Crystal record: Sn3CdO4 (R-3m)

This crystal was built from Mg3ZnO4 (R-3m; itself made from MgO by substitution) by replacing Zn by Cd, then replacing Mg by Sn.

How was it computed?
r2SCAN: meta-GGA DFT (VASP), gave the structure
PBEsol: plane-wave DFT (VASP), relaxed for itself
SevenNet-0: machine-learned potential, relaxed for itself
MS1: meta-GGA DFT (VASP), at the r2SCAN geometry

Computing times, on virtual CPUs of a shared Intel Xeon server
Method | k-points | One run
r2SCAN (VASP) | 11×11×11 | 30 min on 16 CPUs
PBEsol (VASP) | 11×11×11 | 6.9 min on 16 CPUs
MS1 (VASP) | 11×11×11 | 8.2 min on 16 CPUs
SevenNet-0 | n/a | under 1 s on 1 CPU
One run is the wall time to compute the 16-atom cell from scratch, at fixed geometry with those k-points, plus any analysis of its bands, orbitals and charges, which differs between methods.

A machine-learned potential finds that this structure, once disturbed, distorts and gains at least 208 meV per atom. MS1 is a meta-GGA “made simple”, with one fitted parameter. The density of states is a broadened average over interpolated bands, and can be 20% or more from the value at the Fermi level itself.

Where are the atoms?
The crystal is trigonal, R-3m (No. 166, hexagonal axes), with a = 3.506 Å, c = 70.245 Å. Its sites are O 6c (0, 0, 0.3759), 3a (0, 0, 0), 6c (0, 0, 0.2471), 6c (0, 0, 0.1232), 3b (0, 0, 1/2); Sn 6c (0, 0, 0.0650), 6c (0, 0, 0.3117), 6c (0, 0, 0.1884); Cd 6c (0, 0, 0.4382).

What does the calculation predict?
Property | r2SCAN | PBEsol | SevenNet-0 | MS1
Formation energy (eV/atom) | −0.880 | −0.938 | −0.887 | n/a
Volume per atom (Å³) | 15.58 | 15.27 | 15.76 | n/a
Density of states within 0.4 eV of E_F (states/eV per atom) | 0.10 | 0.17 | n/a | 0.14

It has no band gap in r2SCAN, and the states at the Fermi level are mainly O p, Sn p and Sn s.

What is known of its stability?
At 0 K, SevenNet-0 finds it unstable, with imaginary vibration at the zone centre (down to 150i cm⁻¹).